Relaxed structures: MnAl2O4

In MnAl2O4, one Al atom in 8 was replaced by Zn, Ga or Pb. All runs used one cell of 28 atoms, in which the atoms and the lattice relaxed.

MnAl2O4 (I41/amd), spin-polarized, relaxed in PBE:
{"group": "I4_1/amd", "origin": 2, "cell": {"a": 5.841, "c": 8.259}, "sites": [["Al", "8d", 0, 0, 0.5], ["Mn", "4a", 0, 0.25, 0.875], ["O", "16h", 0, 0.0319, 0.266]]}

MnAl2O4 (started in I41/amd), spin-polarized, relaxed in r2SCAN+rVV10:
{"group": "Fd-3m", "origin": 2, "cell": {"a": 8.172}, "sites": [["Al", "16d", 0, 0, 0.5], ["Mn", "8a", 0.125, 0.125, 0.125], ["O", "32e", 0.0162, 0.0162, 0.7338]]}

Zn substituting for Al in MnAl2O4 (I41/amd), 1 in 8, spin-polarized, relaxed in PBE:
{"group": "P2/m", "cell": {"a": 5.917, "b": 5.834, "c": 8.224, "beta": 91.18}, "sites": [["Al", "1d", 0.5, 0, 0], ["Al", "1f", 0, 0.5, 0.5], ["Al", "1h", 0.5, 0.5, 0.5], ["Al", "4o", 0.2561, 0.2501, 0.7466], ["Mn", "2m", 0.246, 0, 0.3723], ["Mn", "2n", 0.2435, 0.5, 0.1234], ["O", "2m", 0.047, 0, 0.7391], ["O", "2m", 0.476, 0, 0.7591], ["O", "2n", 0.0361, 0.5, 0.7325], ["O", "2n", 0.4735, 0.5, 0.7304], ["O", "4o", 0.2515, 0.2831, 0.5095], ["O", "4o", 0.2689, 0.2297, 0.977], ["Zn", "1a", 0, 0, 0]]}

Ga substituting for Al in MnAl2O4 (I41/amd), 1 in 8, spin-polarized, relaxed in PBE:
{"group": "P2/m", "cell": {"a": 5.885, "b": 5.845, "c": 8.293, "beta": 90.57}, "sites": [["Al", "1d", 0.5, 0, 0], ["Al", "1f", 0, 0.5, 0.5], ["Al", "1h", 0.5, 0.5, 0.5], ["Al", "4o", 0.2538, 0.2505, 0.7479], ["Ga", "1a", 0, 0, 0], ["Mn", "2m", 0.2517, 0, 0.3752], ["Mn", "2n", 0.2458, 0.5, 0.1282], ["O", "2m", 0.0379, 0, 0.7574], ["O", "2m", 0.4704, 0, 0.7658], ["O", "2n", 0.0351, 0.5, 0.7331], ["O", "2n", 0.4705, 0.5, 0.7324], ["O", "4o", 0.2506, 0.2826, 0.5151], ["O", "4o", 0.2586, 0.2238, 0.9816]]}

Pb substituting for Al in MnAl2O4 (I41/amd), 1 in 8, spin-polarized, relaxed in PBE:
28
Lattice="-4.2882 -0.1515 4.2882 -4.1503 0 -4.1503 -0.1511 -8.3829 0.1511" pbc="T T T"
Mn -2.248 -6.342 -1.903
O -3.011 -3.01 -1.139
Al -3.166 -1.086 -0.984
O -5.144 -1.032 -0.785
Al -5.465 -7.504 -0.742
O -3.473 -7.545 -0.678
O -5.548 -5.562 -0.732
Mn -0.016 0 0.016
Mn -4.237 -4.214 0.087
O -0.845 -2.972 0.845
O -3.366 -1.032 0.994
O -7.353 -5.142 1.071
O -5.344 -7.64 1.193
Pb -1.166 -5.278 1.166
Al -7.363 -3.202 1.157
Al -5.31 -1.161 1.16
Al -3.408 -7.504 1.314
O -5.428 -3.065 1.277
O -7.255 -1.291 1.327
O -3.418 -5.562 1.398
O -1.489 -7.584 1.489
Mn -2.166 -2.172 2.166
O -5.477 -1.291 3.105
O -5.222 -5.142 3.203
Al -5.307 -3.202 3.213
O -3.278 -7.32 3.278
Al -3.31 -5.352 3.31
O -3.343 -3.385 3.343

Pb substituting for Al in MnAl2O4 (I41/amd), 1 in 8, spin-polarized, relaxed in r2SCAN+rVV10:
28
Lattice="-4.2438 -0.1563 4.2438 -4.1012 0 -4.1012 -0.1558 -8.2917 0.1558" pbc="T T T"
Mn -2.234 -6.276 -1.867
O -2.974 -2.979 -1.127
Al -3.131 -1.076 -0.97
O -5.085 -1.023 -0.769
O -3.445 -7.465 -0.657
Al -5.413 -7.425 -0.72
O -5.492 -5.508 -0.722
Mn -4.186 -4.167 0.084
Mn -0.172 -8.287 0.172
O -0.832 -2.948 0.832
O -3.332 -1.023 0.984
O -7.28 -5.09 1.066
Al -7.281 -3.174 1.148
O -5.292 -7.561 1.191
Pb -1.157 -5.224 1.157
Al -5.253 -1.154 1.152
Al -3.381 -7.425 1.311
O -5.37 -3.037 1.269
O -7.175 -1.284 1.32
O -3.379 -5.508 1.391
O -1.486 -7.499 1.486
Mn -2.144 -2.155 2.144
O -5.421 -1.284 3.074
O -5.167 -5.09 3.179
Al -5.25 -3.174 3.18
O -3.252 -7.241 3.252
Al -3.279 -5.298 3.279
O -3.309 -3.356 3.309
